Relaxed structures: NiCu3

Biaxial strain was applied to NiCu3 in the (001) plane. Positive strain is tensile. Indices refer to the conventional cell of the ordered crystal (Pmmm). On the cubic axes of the simpler crystal in which Ni and Cu aren't told apart, (001) is of the type {110}. The atoms and the rest of the lattice relaxed, so that the only stress is the imposed one.

NiCu3 (Pmmm), -1.2% biaxial strain in the (001) plane, relaxed in PBE (VASP):
{"group": "Pmmm", "cell": {"a": 2.519, "b": 3.534, "c": 5.17}, "sites": [["Cu", "1f", 0.5, 0.5, 0], ["Cu", "2q", 0, 0, 0.2542], ["Ni", "1h", 0.5, 0.5, 0.5]]}

NiCu3 (Pmmm), -2.4% biaxial strain in the (001) plane, relaxed in PBE (VASP):
{"group": "Pmmm", "cell": {"a": 2.489, "b": 3.491, "c": 5.237}, "sites": [["Cu", "1f", 0.5, 0.5, 0], ["Cu", "2q", 0, 0, 0.2546], ["Ni", "1h", 0.5, 0.5, 0.5]]}

NiCu3 (Pmmm), -3.6% biaxial strain in the (001) plane, relaxed in PBE (VASP):
{"group": "Pmmm", "cell": {"a": 2.458, "b": 3.448, "c": 5.313}, "sites": [["Cu", "1f", 0.5, 0.5, 0], ["Cu", "2q", 0, 0, 0.2549], ["Ni", "1h", 0.5, 0.5, 0.5]]}

NiCu3 (Pmmm), -3.6% biaxial strain in the (001) plane, other dimensions held, relaxed in PBE (VASP):
{"group": "Pmmm", "cell": {"a": 2.458, "b": 3.448, "c": 5.108}, "sites": [["Cu", "1f", 0.5, 0.5, 0], ["Cu", "2q", 0, 0, 0.2536], ["Ni", "1h", 0.5, 0.5, 0.5]]}
